Computed properties of Ti2RuNi2Si5 (P4/mmm)

This crystal was modelled from Ti2RuNi2Al5 (P4/mmm; itself made from NiAl by substitution) by replacing Al by Si.

Our DFT code relaxed the cell in r2SCAN, with our DFT code's soft PAW datasets, plane waves to 500 eV, Gaussian smearing of 0.1 eV. That geometry also served for the hybrid HSE06 (our DFT code). A copy was also relaxed with PBEsol (our DFT code) and the machine-learned potential PET-OMat-S.

Computing times, on virtual CPUs of a shared AMD EPYC server
Method | k-points | One run
r2SCAN (our DFT code) | 12×12×2 | 67 s on 1 CPU
r2SCAN (GPAW) | 12×12×2 | not given
PBEsol (our DFT code) | 12×12×2 | 43 s on 1 CPU
HSE06 (our DFT code) | 11×11×2 | 78 s on 4 CPUs
PET-OMat-S | n/a | under 1 s on 1 CPU
One run is the wall time to compute the 10-atom cell from scratch, at fixed geometry with those k-points, plus any analysis of its bands, orbitals and charges, which differs between methods.

A machine-learned potential finds that this structure, once disturbed, distorts and gains at least 10 meV per atom. The properties listed below are for a state with no moment on Ni. HSE06 tends to make a metal's bands too wide and its moments too large, so a GGA is often nearer to measurement. The density of states is a broadened average over interpolated bands, and can be 20% or more from the value at the Fermi level itself.

Formation energy (eV/atom): r2SCAN gives −0.422, PBEsol gives −0.525, PET-OMat-S gives −0.431
Volume per atom (Å³): r2SCAN gives 12.71, PBEsol gives 12.62, PET-OMat-S gives 12.98
Bulk modulus (GPa): PBEsol gives 181, PET-OMat-S gives 163
Density of states at E_F (states/eV per atom): r2SCAN gives 0.48, HSE06 gives 0.35, PBEsol gives 0.52
Highest phonon at Γ (cm⁻¹): PBEsol gives 431, PET-OMat-S gives 407

It has no band gap in r2SCAN. It has none in HSE06 either.

At 0 K, PBEsol finds no imaginary vibration at the zone centre, though PET-OMat-S finds it unstable, with imaginary vibration in a supercell of 40 atoms (down to 91i cm⁻¹).

The crystal is tetragonal (P4/mmm). Its primitive cell in POSCAR format:
Ti2RuNi2Si5
1.0
2.8414 0 0
0 2.8414 0
0 0 15.7407
Si Ti Ni Ru
5 2 2 1
Direct
0.5 0.5 0.7342
0.5 0.5 0.9055
0.5 0.5 0.0945
0.5 0.5 0.2658
0.5 0.5 0.5
0 0 0.6178
0 0 0.3822
0 0 0.8196
0 0 0.1804
0 0 0